Relaxed structures: In7GaP7Sb

One point defect at a time was put into In7GaP7Sb: Sb-on-P antisite (site 5 of 7); Ga-on-In antisite (site 4 of 7); In interstitial. The perfect cell has 32 atoms. Its lattice was held, and the atoms relaxed.

In7GaP7Sb (Cm), relaxed in r2SCAN:
{"group": "Cm", "cell": {"a": 27.515, "b": 4.19, "c": 7.27, "beta": 95.13}, "sites": [["Ga", "2a", 0.3789, 0, 0.1239], ["In", "2a", 0.1187, 0, 0.3723], ["In", "2a", 0.1235, 0.5, 0.8768], ["In", "2a", 0.2535, 0, 0.773], ["In", "2a", 0.2587, 0.5, 0.2294], ["In", "2a", 0.3737, 0.5, 0.6258], ["In", "2a", 0.4968, 0, 0.4994], ["In", "2a", 0.4969, 0.5, 0.9977], ["P", "2a", 0.09, 0.5, 0.5335], ["P", "2a", 0.0905, 0, 0.0281], ["P", "2a", 0.2177, 0.5, 0.9055], ["P", "2a", 0.3469, 0, 0.8026], ["P", "2a", 0.3517, 0.5, 0.2653], ["P", "2a", 0.4655, 0, 0.1546], ["P", "2a", 0.4667, 0.5, 0.6554], ["Sb", "2a", 0.2202, 0, 0.4066]]}

In7GaP7Sb (Cm), relaxed in PBEsol:
{"group": "Cm", "cell": {"a": 27.39, "b": 4.17, "c": 7.235, "beta": 95.13}, "sites": [["Ga", "2a", 0.1211, 0.5, 0.8756], ["In", "2a", 0.0031, 0, 0.0024], ["In", "2a", 0.0032, 0.5, 0.5004], ["In", "2a", 0.1265, 0, 0.3745], ["In", "2a", 0.2409, 0, 0.7719], ["In", "2a", 0.2462, 0.5, 0.2266], ["In", "2a", 0.3765, 0, 0.123], ["In", "2a", 0.3816, 0.5, 0.6279], ["P", "2a", 0.0334, 0, 0.3446], ["P", "2a", 0.0343, 0.5, 0.8452], ["P", "2a", 0.148, 0, 0.7344], ["P", "2a", 0.153, 0.5, 0.1974], ["P", "2a", 0.2823, 0, 0.0949], ["P", "2a", 0.4095, 0.5, 0.9722], ["P", "2a", 0.41, 0, 0.4661], ["Sb", "2a", 0.28, 0.5, 0.593]]}

A neutral Sb-on-P antisite (site 5 of 7) in In7GaP7Sb (Cm), 32-atom cell, relaxed in r2SCAN:
32
Lattice="0 8.3806 0 0.6452 -4.1903 -7.2408 -13.7574 -2.0952 0.0101" pbc="T T T"
In 0.618 0.001 -7.115
P -10.595 -2.09 -6.987
P -10.65 2.091 -7.025
Ga -2.781 -2.087 -6.338
Ga -2.765 2.087 -6.335
P -0.412 -2.1 -6.126
P -0.405 2.101 -6.126
In -6.158 -4.211 -5.625
In -6.134 0.02 -5.577
P -3.601 0.007 -5.317
P -3.638 4.183 -5.347
In -9.955 -2.095 -4.526
In -10.09 2.095 -4.536
Sb -7.214 -2.104 -4.281
Sb -7.323 2.103 -4.292
In 0.315 -1.975 -3.69
In 0.311 1.974 -3.692
P -10.928 -0.031 -3.388
P -10.921 4.221 -3.381
In -3.242 0 -2.711
In -3.44 4.191 -2.727
P -0.702 0 -2.487
Sb -0.711 4.19 -2.5
In -6.679 2.082 -1.63
In -6.662 6.299 -1.608
P -4.141 2.072 -1.415
P -4.126 6.309 -1.406
In -10.324 -0.002 -0.888
In -10.284 4.193 -0.882
P -7.769 0 -0.696
P -7.717 4.192 -0.671
In -0.079 0 -0.015

A neutral Sb-on-P antisite (site 5 of 7) in In7GaP7Sb (Cm), 32-atom cell, relaxed in PBEsol:
32
Lattice="0 8.3397 0 0.6419 -4.1698 -7.2069 -13.6951 -2.0849 0.0093" pbc="T T T"
In 0.613 0 -7.082
P -10.549 -2.079 -6.955
P -10.602 2.081 -6.993
Ga -2.77 -2.077 -6.304
Ga -2.752 2.077 -6.301
P -0.407 -2.091 -6.095
P -0.398 2.092 -6.097
In -6.121 -4.195 -5.613
In -6.093 0.021 -5.561
P -3.578 0.007 -5.29
P -3.617 4.163 -5.323
In -9.91 -2.085 -4.507
In -10.053 2.085 -4.515
Sb -7.177 -2.095 -4.258
Sb -7.294 2.091 -4.269
In 0.314 -1.964 -3.67
In 0.309 1.963 -3.674
P -10.879 -0.032 -3.372
P -10.87 4.202 -3.363
In -3.234 0.001 -2.701
In -3.442 4.171 -2.72
P -0.704 0 -2.474
Sb -0.718 4.169 -2.49
In -6.639 2.072 -1.619
In -6.624 6.268 -1.594
P -4.118 2.062 -1.408
P -4.104 6.279 -1.398
In -10.285 -0.001 -0.884
In -10.241 4.172 -0.877
P -7.742 0 -0.699
P -7.685 4.17 -0.67
In -0.078 0.001 -0.015

A neutral Ga-on-In antisite (site 4 of 7) in In7GaP7Sb (Cm), 32-atom cell, relaxed in r2SCAN:
32
Lattice="0 8.3806 0 0.6452 -4.1903 -7.2408 -13.7574 -2.0952 0.0101" pbc="T T T"
P -10.664 -2.096 -7.023
P -10.637 2.096 -7.019
Ga -2.814 -2.105 -6.343
Ga -2.807 2.105 -6.339
P -0.441 -2.108 -6.116
P -0.427 2.108 -6.108
Ga -6.158 -4.19 -5.577
In -6.158 -0.001 -5.576
P -3.617 0 -5.322
P -3.761 4.19 -5.341
In -10.045 -2.106 -4.539
In -10.035 2.107 -4.534
Sb -7.249 -2.181 -4.338
Sb -7.242 2.18 -4.337
In 0.236 -2.098 -3.628
In 0.278 2.099 -3.62
P -10.916 0.002 -3.355
P -10.976 4.189 -3.373
In -3.222 0.003 -2.715
In -3.261 4.188 -2.739
P -0.677 0.005 -2.496
P -0.709 4.185 -2.509
In -6.638 2.088 -1.64
In -6.636 6.292 -1.64
P -4.088 2.096 -1.437
P -4.081 6.285 -1.437
In -10.289 4.187 -0.883
In -10.244 0.003 -0.849
P -7.712 4.19 -0.687
P -7.646 0 -0.556
In -0.085 0.001 -0.011
In -0.124 4.189 -0.015

A neutral Ga-on-In antisite (site 4 of 7) in In7GaP7Sb (Cm), 32-atom cell, relaxed in PBEsol:
32
Lattice="0 8.3397 0 0.6419 -4.1698 -7.2069 -13.6951 -2.0849 0.0093" pbc="T T T"
P -10.617 -2.086 -6.992
P -10.59 2.086 -6.987
Ga -2.802 -2.095 -6.311
Ga -2.794 2.096 -6.307
P -0.434 -2.097 -6.086
P -0.421 2.097 -6.078
Ga -6.117 -4.17 -5.566
In -6.123 -0.002 -5.551
P -3.597 0 -5.295
P -3.737 4.17 -5.316
In -10.008 -2.096 -4.52
In -9.998 2.097 -4.514
Sb -7.222 -2.177 -4.315
Sb -7.215 2.174 -4.314
In 0.234 -2.088 -3.609
In 0.277 2.088 -3.602
P -10.927 4.169 -3.354
P -10.866 0.002 -3.337
In -3.213 0.003 -2.704
In -3.251 4.167 -2.729
P -0.677 0.006 -2.485
P -0.71 4.164 -2.498
In -6.603 2.079 -1.631
In -6.6 6.26 -1.631
P -4.067 2.086 -1.432
P -4.06 6.255 -1.431
In -10.244 4.166 -0.877
In -10.2 0.004 -0.845
P -7.679 4.169 -0.681
P -7.616 0 -0.561
In -0.085 0.002 -0.012
In -0.125 4.169 -0.016

A neutral In interstitial in In7GaP7Sb (Cm), 32-atom cell, relaxed in r2SCAN:
33
Lattice="0 8.3806 0 0.6452 -4.1903 -7.2408 -13.7574 -2.0952 0.0101" pbc="T T T"
P -10.633 2.061 -7.064
P -10.601 -2.145 -7.038
Ga -2.709 -2.033 -6.407
Ga -2.663 2.132 -6.388
P -0.351 -2.071 -6.18
P -0.322 2.09 -6.175
In -5.882 0.87 -5.808
In -5.865 3.705 -5.542
P -3.509 0.05 -5.376
P -3.404 4.269 -5.38
Sb -7.145 -2.026 -4.605
In -10.247 1.932 -4.563
In -10.031 -2.178 -4.546
Sb -7.748 0.745 -3.783
In 0.185 -2.119 -3.67
In 0.143 2.017 -3.653
In -7.913 3.735 -3.533
P -11.1 -0.156 -3.362
P -11.013 4.106 -3.384
In -3.276 -0.012 -2.767
In -3.216 4.239 -2.768
P -0.752 -0.056 -2.51
P -0.682 4.154 -2.524
In -6.635 -2.019 -1.82
P -4.044 2.119 -1.489
P -4.091 6.296 -1.461
In -6.57 1.928 -1.39
In -10.28 -0.036 -0.919
In -10.29 4.143 -0.88
P -7.679 4.187 -0.776
P -7.742 -0.127 -0.503
In -0.073 0.007 -0.06
In -0.026 4.191 -0.067

A neutral In interstitial in In7GaP7Sb (Cm), 32-atom cell, relaxed in PBEsol:
33
Lattice="0 8.3397 0 0.6419 -4.1698 -7.2069 -13.6951 -2.0849 0.0093" pbc="T T T"
P -10.587 2.06 -7.063
P -10.546 -2.133 -7.021
Ga -2.705 -2.021 -6.366
Ga -2.662 2.117 -6.345
P -0.351 -2.061 -6.152
P -0.32 2.077 -6.15
In -5.887 0.833 -5.738
In -5.846 3.656 -5.497
P -3.501 0.048 -5.338
P -3.394 4.241 -5.345
Sb -7.066 -2.025 -4.627
In -10.202 1.94 -4.575
In -9.953 -2.161 -4.545
In 0.182 -2.099 -3.655
Sb -7.751 0.719 -3.688
In 0.152 2.005 -3.643
In -7.913 3.708 -3.502
P -11.029 -0.148 -3.37
P -10.962 4.101 -3.39
In -3.198 4.221 -2.75
In -3.278 -0.015 -2.746
P -0.759 -0.05 -2.502
P -0.671 4.135 -2.52
In -6.602 -2.012 -1.829
P -4.014 2.115 -1.477
In -6.526 1.945 -1.354
P -4.075 6.26 -1.444
In -10.219 -0.027 -0.938
In -10.245 4.124 -0.899
P -7.646 4.186 -0.754
P -7.696 -0.129 -0.499
In -0.078 0.007 -0.065
In -0.023 4.169 -0.071
